Hexagonal Ti4InC2P from first principles

The starting structure is a calculated one from the Open Quantum Materials Database.

How was it computed?
Our DFT code relaxed the cell in r2SCAN, with our DFT code's soft PAW datasets, plane waves to 500 eV, Gaussian smearing of 0.1 eV. A copy was also relaxed with the hybrid HSE06 (our DFT code) and PBEsol (our DFT code).

Computing times, on virtual CPUs of a shared AMD EPYC server
Method | k-points | One run
r2SCAN (our DFT code) | 13×13×3 | 47 s on 1 CPU
PBEsol (our DFT code) | 13×13×3 | 21 s on 1 CPU
r2SCAN+SOC (our DFT code) | 13×13×3 | 79 s on 1 CPU
OFR2 (VASP) | 13×13×3 | not given
HSE06 (our DFT code) | 11×11×3 | 41 s on 4 CPUs
HISS (our DFT code) | 11×11×3 | 46 s on 4 CPUs
One run is the wall time to compute the 8-atom cell from scratch, at fixed geometry with those k-points, plus any analysis of its bands, orbitals and charges, which differs between methods.

The formation energy's elemental references include diamond-cubic C and orthorhombic P. The resistivity is only the part that phonons cause in a perfect, ordered crystal, by the Boltzmann equation with harmonic phonons and no thermal expansion. In tests, half of 74 compounds measured 1.1 to 2 times r2SCAN's value, or 1.2 to 2.1 times PBEsol's, in part from their defects. A quarter measured more, carbides often several times as much, and a few about a third less than was computed. The mean over directions is the inverse of the mean conductivity, and is near a polycrystal's value. HSE06 tends to make a metal's bands too wide and its moments too large, so a GGA is often nearer to measurement.

Where are the atoms?
Hexagonal, P-6m2 (No. 187), with a = 3.159 Å, c = 12.806 Å
C 2h (1/3, 2/3, 0.2733)
P 1b (0, 0, 1/2)
Ti 2i (2/3, 1/3, 0.3663), 2g (0, 0, 0.1887)
In 1e (2/3, 1/3, 0)

What does the calculation predict?
Formation energy (eV/atom): r2SCAN gives −0.990, HSE06 gives −0.984, PBEsol gives −0.931
Volume per atom (Å³): r2SCAN gives 13.83, HSE06 gives 13.62, PBEsol gives 13.48
Resistivity from phonons at 300 K (mean over directions), in μΩ cm: r2SCAN gives 22.7, PBEsol gives 20.4
Bulk modulus (GPa): PBEsol gives 159

It has no band gap in r2SCAN, and the states at the Fermi level are mainly Ti d. It has none in HSE06 or HISS either.

What is known of its stability?
At 0 K, r2SCAN finds no imaginary vibration in a supercell of 400 atoms.